Relaxed structures: ZrTiN2

One point defect at a time was put into ZrTiN2: Ti vacancy; O interstitial. The perfect cell has 32 atoms. Its lattice was held, and the atoms relaxed.

ZrTiN2 (R-3m), relaxed in LDA (Quantum ESPRESSO):
{"group": "R-3m", "cell": {"a": 3.08, "c": 30.204}, "sites": [["N", "3a", 0, 0, 0], ["N", "3b", 0, 0, 0.5], ["N", "6c", 0, 0, 0.2561], ["Ti", "6c", 0, 0, 0.372], ["Zr", "6c", 0, 0, 0.122]]}

A neutral Ti vacancy in ZrTiN2 (R-3m), 32-atom cell, relaxed in LDA (Quantum ESPRESSO):
{"group": "R3m", "cell": {"a": 6.161, "c": 30.204}, "sites": [["N", "3a", 0, 0, 0.2437], ["N", "3a", 0, 0, 0.5002], ["N", "3a", 0, 0, 0.7565], ["N", "3a", 0, 0, 0.9992], ["N", "9b", 0.005, 0.5025, 0.9994], ["N", "9b", 0.0158, 0.5079, 0.246], ["N", "9b", 0.1675, 0.335, 0.0895], ["N", "9b", 0.1735, 0.3469, 0.8322], ["Ti", "3a", 0, 0, 0.1251], ["Ti", "9b", 0.1667, 0.3333, 0.2052], ["Ti", "9b", 0.1717, 0.3434, 0.4637], ["Zr", "3a", 0, 0, 0.3783], ["Zr", "3a", 0, 0, 0.6245], ["Zr", "9b", 0.0003, 0.5002, 0.3777], ["Zr", "9b", 0.0044, 0.5022, 0.6198]]}

A neutral O interstitial in ZrTiN2 (R-3m), 32-atom cell, relaxed in LDA (Quantum ESPRESSO):
{"group": "R3m", "cell": {"a": 6.161, "c": 30.204}, "sites": [["N", "3a", 0, 0, 0.2369], ["N", "3a", 0, 0, 0.4999], ["N", "3a", 0, 0, 0.7568], ["N", "3a", 0, 0, 0.9986], ["N", "9b", 0.0013, 0.5006, 0.4993], ["N", "9b", 0.1688, 0.3376, 0.5771], ["N", "9b", 0.1688, 0.3377, 0.0896], ["N", "9b", 0.1865, 0.373, 0.3372], ["O", "3a", 0, 0, 0.3117], ["Ti", "3a", 0, 0, 0.1287], ["Ti", "3a", 0, 0, 0.8705], ["Ti", "9b", 0.0044, 0.5022, 0.1281], ["Ti", "9b", 0.167, 0.334, 0.2041], ["Zr", "3a", 0, 0, 0.3784], ["Zr", "3a", 0, 0, 0.6226], ["Zr", "9b", 0.0053, 0.5027, 0.6209], ["Zr", "9b", 0.1667, 0.3335, 0.7127]]}
